Relaxed structures: In4BiSb2Se

Biaxial strain was applied to In4BiSb2Se in the (100) plane. Positive strain is tensile. Indices refer to the conventional cell of the ordered crystal (I-42m). The atoms and the rest of the lattice relaxed, so that the only stress is the imposed one.

In4BiSb2Se (I-42m), relaxed in BEEF-vdW (VASP):
{"group": "I-42m", "cell": {"a": 6.753, "c": 13.46}, "sites": [["Bi", "2a", 0, 0, 0], ["In", "8i", 0.2405, 0.2405, 0.6253], ["Sb", "4d", 0, 0.5, 0.25], ["Se", "2b", 0, 0, 0.5]]}

In4BiSb2Se (I-42m), relaxed in r2SCAN+D4 (our DFT code):
{"group": "I-42m", "cell": {"a": 6.581, "c": 13.107}, "sites": [["Bi", "2a", 0, 0, 0], ["In", "8i", 0.2405, 0.2405, 0.6247], ["Sb", "4d", 0, 0.5, 0.25], ["Se", "2b", 0, 0, 0.5]]}

In4BiSb2Se (I-42m), -1% biaxial strain in the (100) plane, relaxed in r2SCAN (our DFT code):
{"group": "I222", "cell": {"a": 6.54, "b": 6.689, "c": 13.033}, "sites": [["Bi", "2a", 0, 0, 0], ["In", "8k", 0.2404, 0.2408, 0.3753], ["Sb", "4j", 0, 0.5, 0.2498], ["Se", "2c", 0, 0, 0.5]]}

In4BiSb2Se (I-42m), -1% biaxial strain in the (100) plane, relaxed in PBEsol (our DFT code):
{"group": "I222", "cell": {"a": 6.501, "b": 6.653, "c": 12.93}, "sites": [["Bi", "2a", 0, 0, 0], ["In", "8k", 0.24, 0.2402, 0.3754], ["Sb", "4j", 0, 0.5, 0.2499], ["Se", "2c", 0, 0, 0.5]]}

In4BiSb2Se (I-42m), -1% biaxial strain in the (100) plane, relaxed in HSE06 (our DFT code):
{"group": "I222", "cell": {"a": 6.535, "b": 6.681, "c": 13.038}, "sites": [["Bi", "2a", 0, 0, 0], ["In", "8k", 0.2408, 0.2411, 0.3753], ["Sb", "4j", 0, 0.5, 0.2499], ["Se", "2c", 0, 0, 0.5]]}

In4BiSb2Se (I-42m), +1% biaxial strain in the (100) plane, relaxed in r2SCAN (our DFT code):
{"group": "I222", "cell": {"a": 6.521, "b": 6.672, "c": 13.296}, "sites": [["Bi", "2a", 0, 0, 0], ["In", "8k", 0.2405, 0.2409, 0.625], ["Sb", "4j", 0, 0.5, 0.2498], ["Se", "2c", 0, 0, 0.5]]}

In4BiSb2Se (I-42m), +1% biaxial strain in the (100) plane, relaxed in PBEsol (our DFT code):
{"group": "I222", "cell": {"a": 6.48, "b": 6.633, "c": 13.192}, "sites": [["Bi", "2a", 0, 0, 0], ["In", "8k", 0.2401, 0.2403, 0.6249], ["Sb", "4j", 0, 0.5, 0.2499], ["Se", "2c", 0, 0, 0.5]]}

In4BiSb2Se (I-42m), +1% biaxial strain in the (100) plane, relaxed in HSE06 (our DFT code):
{"group": "I222", "cell": {"a": 6.519, "b": 6.667, "c": 13.301}, "sites": [["Bi", "2a", 0, 0, 0], ["In", "8k", 0.241, 0.2412, 0.625], ["Sb", "4j", 0, 0.5, 0.2499], ["Se", "2c", 0, 0, 0.5]]}

In4BiSb2Se (I-42m), +2% biaxial strain in the (100) plane, relaxed in r2SCAN (our DFT code):
{"group": "I222", "cell": {"a": 6.435, "b": 6.738, "c": 13.428}, "sites": [["Bi", "2a", 0, 0, 0], ["In", "8k", 0.2404, 0.241, 0.6251], ["Sb", "4j", 0, 0.5, 0.2496], ["Se", "2c", 0, 0, 0.5]]}

In4BiSb2Se (I-42m), +2% biaxial strain in the (100) plane, relaxed in PBEsol (our DFT code):
{"group": "I222", "cell": {"a": 6.392, "b": 6.698, "c": 13.322}, "sites": [["Bi", "2a", 0, 0, 0], ["In", "8k", 0.24, 0.2404, 0.625], ["Sb", "4j", 0, 0.5, 0.2498], ["Se", "2c", 0, 0, 0.5]]}

In4BiSb2Se (I-42m), +2% biaxial strain in the (100) plane, relaxed in BEEF-vdW (VASP):
{"group": "I222", "cell": {"a": 6.587, "b": 6.887, "c": 13.729}, "sites": [["Bi", "2a", 0, 0, 0], ["In", "8k", 0.2407, 0.2406, 0.6255], ["Sb", "4j", 0, 0.5, 0.2499], ["Se", "2c", 0, 0, 0.5]]}

In4BiSb2Se (I-42m), +2% biaxial strain in the (100) plane, relaxed in r2SCAN+D4 (our DFT code):
{"group": "I222", "cell": {"a": 6.407, "b": 6.713, "c": 13.369}, "sites": [["Bi", "2a", 0, 0, 0], ["In", "8k", 0.2402, 0.241, 0.625], ["Sb", "4j", 0, 0.5, 0.2496], ["Se", "2c", 0, 0, 0.5]]}

In4BiSb2Se (I-42m), +2% biaxial strain in the (100) plane, relaxed in HSE06 (our DFT code):
{"group": "I222", "cell": {"a": 6.436, "b": 6.733, "c": 13.433}, "sites": [["Bi", "2a", 0, 0, 0], ["In", "8k", 0.2409, 0.2413, 0.6252], ["Sb", "4j", 0, 0.5, 0.2497], ["Se", "2c", 0, 0, 0.5]]}

In4BiSb2Se (I-42m), +2% biaxial strain in the (100) plane, relaxed in LDA (CP2K):
{"group": "I222", "cell": {"a": 6.33, "b": 6.635, "c": 13.195}, "sites": [["Bi", "2a", 0, 0, 0], ["In", "8k", 0.2402, 0.2411, 0.625], ["Sb", "4j", 0, 0.5, 0.2496], ["Se", "2c", 0, 0, 0.5]]}

In4BiSb2Se (I-42m), +2% biaxial strain in the (100) plane, other dimensions held, relaxed in r2SCAN (our DFT code):
{"group": "I222", "cell": {"a": 6.606, "b": 6.738, "c": 13.428}, "sites": [["Bi", "2a", 0, 0, 0], ["In", "8k", 0.241, 0.2411, 0.6252], ["Sb", "4j", 0, 0.5, 0.2499], ["Se", "2c", 0, 0, 0.5]]}

In4BiSb2Se (I-42m), +2% biaxial strain in the (100) plane, other dimensions held, relaxed in PBEsol (our DFT code):
{"group": "I222", "cell": {"a": 6.567, "b": 6.698, "c": 13.322}, "sites": [["Bi", "2a", 0, 0, 0], ["In", "8k", 0.2405, 0.2405, 0.6251], ["Sb", "4j", 0, 0.5, 0.25], ["Se", "2c", 0, 0, 0.5]]}

In4BiSb2Se (I-42m), +2% biaxial strain in the (100) plane, other dimensions held, relaxed in HSE06 (our DFT code):
{"group": "I222", "cell": {"a": 6.601, "b": 6.733, "c": 13.433}, "sites": [["Bi", "2a", 0, 0, 0], ["In", "8k", 0.2415, 0.2414, 0.6252], ["Sb", "4j", 0, 0.5, 0.2499], ["Se", "2c", 0, 0, 0.5]]}
